Computed properties of BaPt4O8 (R-3m)

BaPt4O8 was built from BaNi4O8 (R-3m) by replacing Ni by Pt.

Method
Structure relaxed by r2SCAN in our DFT code. Also run on that structure: the hybrid HSE06 (our DFT code) and PBEsol+SOC (VASP). Relaxed separately: PBEsol (our DFT code).

Computing times, on virtual CPUs of a shared AMD EPYC server
Method | k-points | One run
r2SCAN (our DFT code) | 7×7×7 | 82 s on 1 CPU
r2SCAN (VASP) | 7×7×7 | not given
PBEsol (our DFT code) | 7×7×7 | 58 s on 1 CPU
PBEsol+SOC (VASP) | 7×7×7 | not given
r2SCAN-L (VASP) | 7×7×7 | not given
SCAN (VASP) | 7×7×7 | not given
HSE06 (our DFT code) | 7×7×7 | 48 s on 12 CPUs
One run is the wall time to compute the 13-atom cell from scratch, at fixed geometry with those k-points, plus any analysis of its bands, orbitals and charges, which differs between methods.

A machine-learned potential finds that this structure, once disturbed, distorts and gains at least 57 meV per atom. HSE06 tends to make a metal's bands too wide and its moments too large, so a GGA is often nearer to measurement. The density of states is a broadened average over interpolated bands, and can be 20% or more from the value at the Fermi level itself. A review of the runs doubts the band gap, density of states and formation energy from HSE06 (our DFT code), as a missing or small moment may come from starting with too little spin, or none.

Properties
Property | Method and value
Formation energy (eV/atom) | r2SCAN gives −0.833, PBEsol gives −0.788
Volume per atom (Å³) | r2SCAN gives 16.18, PBEsol gives 16.14
Density of states within 0.4 eV of E_F (states/eV per atom) | r2SCAN gives 0.62, HSE06 gives 0.40, PBEsol gives 0.71, PBEsol+SOC gives 0.68
Highest phonon at Γ (cm⁻¹) | PBEsol gives 525

It has no band gap in r2SCAN, and the states at the Fermi level are mainly Pt d and O p. It has none in HSE06 either.

Stability
At 0 K, PBEsol finds it unstable, with imaginary vibration at the zone centre (down to 104i cm⁻¹).

Structure
The crystal is trigonal (R-3m). Its primitive cell in extended XYZ format, in Å:
13
Lattice="3.2039 5.5493 0 -3.2039 5.5493 0 0 -3.6995 5.916" pbc="T T T"
O 0 0 3.807
O 0 7.399 2.109
O -1.545 4.591 1.979
O 1.545 2.808 3.937
O 0 1.916 1.979
O 0 5.483 3.937
O 1.545 4.591 1.979
O -1.545 2.808 3.937
Pt 0 3.7 2.958
Pt 0 -1.85 2.958
Pt 1.602 0.925 2.958
Pt -1.602 0.925 2.958
Ba 0 0 0